Relaxed structures: HfTiNbN3

In HfTiNbN3, every Ti atom was replaced by V or Ta. Each began in the structure of HfTiNbN3, and the atoms and the lattice relaxed within its symmetry.

HfVNbN3 (I4mm), unstable to distortion according to a learned potential, relaxed in PBEsol:
{"group": "I4mm", "cell": {"a": 3.072, "c": 13.164}, "sites": [["Hf", "2a", 0, 0, 0.9945], ["N", "2a", 0, 0, 0.1657], ["N", "2a", 0, 0, 0.4996], ["N", "2a", 0, 0, 0.8362], ["Nb", "2a", 0, 0, 0.6803], ["V", "2a", 0, 0, 0.3236]]}
